PdNiAu2 (P4/mmm)

The starting structure is that of NiPt (P4/mmm), with Pt replaced by Au and half of the Ni replaced by Pd in one ordered arrangement.

Method
The geometry is from PBE (VASP, 450 eV cutoff) under symmetry constraints.

Computing times, on virtual CPUs of a shared server
Method | k-points | One run
PBE (VASP) | 12×12×5 | 2.2 min on 1 CPU
One run is the wall time to compute the 4-atom cell from scratch, at fixed geometry with those k-points, plus any analysis of its bands, orbitals and charges, which differs between methods.

The density of states is a broadened average over interpolated bands, and can be 20% or more from the value at the Fermi level itself. The Fermi velocity is from interpolated bands, which at times puts it 10 to 20% too low. Bulk PdNiAu2 was computed with parallel spins. At its relaxed geometry under PBE, the lower of two antiparallel starts ends within 15 meV per magnetic atom, so the true order is left open.

Structure
data_PdNiAu2
_symmetry_space_group_name_H-M 'P4/mmm'
_symmetry_Int_Tables_number 123
_cell_length_a 2.894
_cell_length_b 2.894
_cell_length_c 7.39
_cell_angle_alpha 90
_cell_angle_beta 90
_cell_angle_gamma 90
loop_
_atom_site_label
_atom_site_fract_x
_atom_site_fract_y
_atom_site_fract_z
Ni1 0.5 0.5 0
Pd1 0.5 0.5 0.5
Au1 0 0 0.2318

Stability
At 0 K, PBE finds no imaginary vibration at the zone centre.

Properties
Property | PBE
Formation energy (eV/atom) | 0.005
Spin moment per atom (μB) | 0.13
Volume per atom (Å³) | 15.48
Bulk modulus (GPa) | 156
Density of states at E_F (states/eV per atom) | 1.16
Shear modulus (GPa) | 26
Highest phonon at Γ (cm⁻¹) | 205
Mean Fermi velocity (10⁵ m/s) | 2.9

It has no band gap in PBE, and the states at the Fermi level are mainly Ni d and Pd d. The machine-learned potential SevenNet-l3i5 has no result, as it relaxes the parent to another structure.